Relaxed structures: Sc2SeS

One point defect at a time was put into Sc2SeS: Sc vacancy (site 2 of 2); C interstitial. The perfect cell has 52 atoms. Its lattice was held, and the atoms relaxed.

Sc2SeS (R3m), relaxed in r2SCAN+D3(BJ):
{"group": "R3m", "cell": {"a": 3.659, "c": 19.303}, "sites": [["S", "3a", 0, 0, 0.595], ["Sc", "3a", 0, 0, 0.0001], ["Sc", "3a", 0, 0, 0.1853], ["Se", "3a", 0, 0, 0.4243]]}

A neutral Sc vacancy (site 2 of 2) in Sc2SeS (R3m), 52-atom cell, relaxed in r2SCAN:
{"group": "R3", "cell": {"a": 13.286, "c": 19.402}, "sites": [["S", "3a", 0, 0, 0.482], ["S", "9b", 0.0225, 0.4346, 0.1497], ["S", "9b", 0.0514, 0.8705, 0.8145], ["S", "9b", 0.1038, 0.7439, 0.1493], ["S", "9b", 0.1776, 0.0505, 0.1475], ["Sc", "3a", 0, 0, 0.0713], ["Sc", "9b", 0.0236, 0.4377, 0.5585], ["Sc", "9b", 0.0249, 0.4367, 0.7432], ["Sc", "9b", 0.0509, 0.871, 0.2252], ["Sc", "9b", 0.0527, 0.872, 0.4107], ["Sc", "9b", 0.0995, 0.74, 0.5587], ["Sc", "9b", 0.1018, 0.7395, 0.7425], ["Sc", "9b", 0.1773, 0.0501, 0.7435], ["Sc", "9b", 0.1795, 0.0497, 0.5588], ["Se", "3a", 0, 0, 0.6522], ["Se", "9b", 0.0248, 0.4361, 0.3192], ["Se", "9b", 0.0536, 0.8704, 0.9871], ["Se", "9b", 0.1038, 0.7448, 0.3198], ["Se", "9b", 0.1784, 0.0509, 0.3196]]}

A neutral Sc vacancy (site 2 of 2) in Sc2SeS (R3m), 52-atom cell, relaxed in PBEsol:
{"group": "R3", "cell": {"a": 13.103, "c": 19.219}, "sites": [["S", "3a", 0, 0, 0.0979], ["S", "9b", 0.0233, 0.4348, 0.7654], ["S", "9b", 0.0511, 0.8716, 0.4309], ["S", "9b", 0.1033, 0.7435, 0.7652], ["S", "9b", 0.1782, 0.0507, 0.7637], ["Sc", "3a", 0, 0, 0.688], ["Sc", "9b", 0.0246, 0.4376, 0.1737], ["Sc", "9b", 0.0251, 0.437, 0.3585], ["Sc", "9b", 0.051, 0.8714, 0.8404], ["Sc", "9b", 0.0526, 0.872, 0.026], ["Sc", "9b", 0.1007, 0.7408, 0.1739], ["Sc", "9b", 0.1019, 0.7403, 0.358], ["Sc", "9b", 0.1777, 0.0504, 0.359], ["Sc", "9b", 0.1794, 0.05, 0.174], ["Se", "3a", 0, 0, 0.2671], ["Se", "9b", 0.025, 0.436, 0.9341], ["Se", "9b", 0.053, 0.8711, 0.6019], ["Se", "9b", 0.1036, 0.7446, 0.9345], ["Se", "9b", 0.1786, 0.0511, 0.9344]]}

A neutral Sc vacancy (site 2 of 2) in Sc2SeS (R3m), 52-atom cell, relaxed in r2SCAN+D3(BJ):
{"group": "R3", "cell": {"a": 13.194, "c": 19.303}, "sites": [["S", "3a", 0, 0, 0.9024], ["S", "9b", 0.0265, 0.5896, 0.5687], ["S", "9b", 0.0505, 0.1777, 0.237], ["S", "9b", 0.1014, 0.3561, 0.5682], ["S", "9b", 0.1801, 0.1288, 0.5697], ["Sc", "3a", 0, 0, 0.3132], ["Sc", "9b", 0.0264, 0.5933, 0.1591], ["Sc", "9b", 0.0287, 0.5935, 0.9755], ["Sc", "9b", 0.0498, 0.1795, 0.8258], ["Sc", "9b", 0.0503, 0.1776, 0.6412], ["Sc", "9b", 0.1034, 0.3583, 0.9749], ["Sc", "9b", 0.1043, 0.3571, 0.1593], ["Sc", "9b", 0.1799, 0.129, 0.1594], ["Sc", "9b", 0.1805, 0.128, 0.974], ["Se", "3a", 0, 0, 0.7325], ["Se", "9b", 0.0256, 0.5886, 0.3983], ["Se", "9b", 0.0509, 0.1784, 0.0651], ["Se", "9b", 0.1027, 0.3582, 0.3988], ["Se", "9b", 0.1826, 0.1293, 0.3978]]}

A neutral C interstitial in Sc2SeS (R3m), 52-atom cell, relaxed in r2SCAN:
{"group": "R3", "cell": {"a": 13.286, "c": 19.402}, "sites": [["C", "3a", 0, 0, 0.1254], ["S", "3a", 0, 0, 0.406], ["S", "9b", 0.0255, 0.438, 0.0731], ["S", "9b", 0.0507, 0.8733, 0.7404], ["S", "9b", 0.1025, 0.7436, 0.0731], ["S", "9b", 0.1906, 0.4647, 0.7345], ["Sc", "3a", 0, 0, 0.0153], ["Sc", "3a", 0, 0, 0.8179], ["Sc", "9b", 0.0209, 0.4338, 0.6671], ["Sc", "9b", 0.0329, 0.4385, 0.484], ["Sc", "9b", 0.0482, 0.8793, 0.1485], ["Sc", "9b", 0.0513, 0.8731, 0.3333], ["Sc", "9b", 0.0959, 0.7425, 0.666], ["Sc", "9b", 0.1026, 0.7431, 0.4834], ["Sc", "9b", 0.178, 0.0501, 0.4824], ["Sc", "9b", 0.1789, 0.0523, 0.6679], ["Se", "3a", 0, 0, 0.5772], ["Se", "9b", 0.028, 0.4377, 0.2435], ["Se", "9b", 0.0503, 0.8721, 0.9124], ["Se", "9b", 0.1045, 0.7456, 0.243], ["Se", "9b", 0.1836, 0.0524, 0.2452]]}

A neutral C interstitial in Sc2SeS (R3m), 52-atom cell, relaxed in PBEsol:
{"group": "R3", "cell": {"a": 13.103, "c": 19.219}, "sites": [["C", "3a", 0, 0, 0.1247], ["S", "3a", 0, 0, 0.4066], ["S", "9b", 0.0252, 0.4378, 0.0737], ["S", "9b", 0.0509, 0.8733, 0.741], ["S", "9b", 0.1028, 0.743, 0.0735], ["S", "9b", 0.1923, 0.4672, 0.7356], ["Sc", "3a", 0, 0, 0.0132], ["Sc", "3a", 0, 0, 0.8175], ["Sc", "9b", 0.0214, 0.434, 0.6674], ["Sc", "9b", 0.0314, 0.4379, 0.4839], ["Sc", "9b", 0.0492, 0.8775, 0.1478], ["Sc", "9b", 0.0515, 0.8734, 0.3329], ["Sc", "9b", 0.0967, 0.7427, 0.6665], ["Sc", "9b", 0.1023, 0.7428, 0.4835], ["Sc", "9b", 0.1784, 0.0502, 0.4824], ["Sc", "9b", 0.1788, 0.0522, 0.668], ["Se", "3a", 0, 0, 0.5768], ["Se", "9b", 0.0275, 0.4375, 0.2434], ["Se", "9b", 0.0503, 0.8722, 0.912], ["Se", "9b", 0.1045, 0.7454, 0.2426], ["Se", "9b", 0.1833, 0.0524, 0.2446]]}

A neutral C interstitial in Sc2SeS (R3m), 52-atom cell, relaxed in r2SCAN+D3(BJ):
{"group": "R3", "cell": {"a": 13.194, "c": 19.303}, "sites": [["C", "3a", 0, 0, 0.8744], ["S", "3a", 0, 0, 0.5941], ["S", "9b", 0.0257, 0.5899, 0.2602], ["S", "9b", 0.0591, 0.2014, 0.9318], ["S", "9b", 0.1046, 0.3588, 0.2602], ["S", "9b", 0.1774, 0.1267, 0.2595], ["Sc", "3a", 0, 0, 0.1821], ["Sc", "3a", 0, 0, 0.9852], ["Sc", "9b", 0.0201, 0.5907, 0.6674], ["Sc", "9b", 0.0263, 0.5903, 0.8498], ["Sc", "9b", 0.05, 0.1779, 0.5175], ["Sc", "9b", 0.0522, 0.1789, 0.3321], ["Sc", "9b", 0.1005, 0.3545, 0.6663], ["Sc", "9b", 0.1051, 0.3661, 0.8492], ["Sc", "9b", 0.1699, 0.1213, 0.8515], ["Sc", "9b", 0.1782, 0.1267, 0.6669], ["Se", "3a", 0, 0, 0.4229], ["Se", "9b", 0.0255, 0.5877, 0.0904], ["Se", "9b", 0.0525, 0.1836, 0.755], ["Se", "9b", 0.1043, 0.3612, 0.0899], ["Se", "9b", 0.178, 0.1278, 0.0876]]}
